Magnetic moments of Rb2KNiF5 (P4/mbm)

The starting structure is that of RbK2PdF5 (P4/mbm), with Pd replaced by Ni, Rb replaced by K, and K replaced by Rb.

Method
VASP relaxed the atoms and the lattice in PBE+U, with PBE PAW potentials (F, K_sv, Ni_pv, Rb_sv), a 520 eV cutoff, Gaussian smearing of 0.05 eV, U = 6.2 eV on Ni d and 3×3×4 k-points along the computed cell's own vectors. r2SCAN was run once at that geometry, with no U, from the same starting spins. The spins are collinear and spin–orbit coupling is left out, so no moment has an orbital part. An atom's moment is the part within a sphere round it, so the atoms' moments needn't add up to the cell's. In a test, such moments on V to Ni lay typically 0.2 to 0.4 μB from measured ordered moments. In a test, a search of spin orders like the one below ended with antiparallel spins for three in four known antiferromagnets, and with parallel ones for seven in eight ferromagnets.

Computing times, on virtual CPUs of a shared server
Method | k-points | Work | Runs | Total CPU time
PBE+U (VASP) | 3×3×4 | 1 cell of 18 atoms, relaxed | 3 | 61 min
r2SCAN (VASP) | 3×3×4 | 1 cell of 18 atoms, fixed geometry | 1 | 7.3 h
A total includes any relaxation, mostly from another method's geometry, and further runs for band edges, spin states, other properties or references, whose cells and meshes can differ.

A machine-learned potential finds that the relaxed structure, once disturbed, distorts and gains about 33 meV per atom or more. The PBE+U formation energy is against the pure elements, each relaxed by the same method but with no U on Ni. It includes the fitted corrections of Wang et al. (2021) that the Materials Project uses: −0.462 eV for each F and −2.541 eV for each Ni. In a test on known compounds, such values lay typically 0.05 eV per atom from measured enthalpies, and over 0.18 in one case of ten. It doesn't show whether the crystal is stable against other compounds.

Structure
The crystal is tetragonal, P4/mbm (No. 127), with a = 7.416 Å, c = 6.510 Å. These and the sites are of the conventional cell, and the computed one has 18 atoms.

Element | Site | Position | Spin moment in PBE+U (μB) | Spin moment in r2SCAN (μB)
F | 8k | 0.3701, 0.1299, 0.2026 | 0.06 | 0.04
F | 2b | 0, 0, 1/2 | 0.00 | 0.00
K | 2a | 0, 0, 0 | 0.00 | 0.00
Ni | 2d | 0, 1/2, 0 | 1.78 | 1.72
Rb | 4h | 0.1760, 0.3240, 1/2 | 0.00 | 0.00

Results
Property | Method and value
Net spin moment of the 18-atom cell | PBE+U gives 4.00 μB, r2SCAN gives 4.00 μB
Formation energy | PBE+U gives −2.581 eV/atom
Volume | PBE+U gives 19.89 Å³ per atom

In PBE+U the state given has parallel spins, and a gap at the computed k-points. Its spins started with sizes of 3 μB on Ni. The crystal was first relaxed from a start with parallel spins, and one other pattern of signs was then tried at that geometry. The first state is the one given. The other had antiparallel spins that cancel, and lay within 1 meV per atom of Ni of it, above or below. So small a difference leaves the true order open. The relaxation kept the symmetry of the atoms and their starting spins. Any distortions of under 0.02 Å were then averaged out.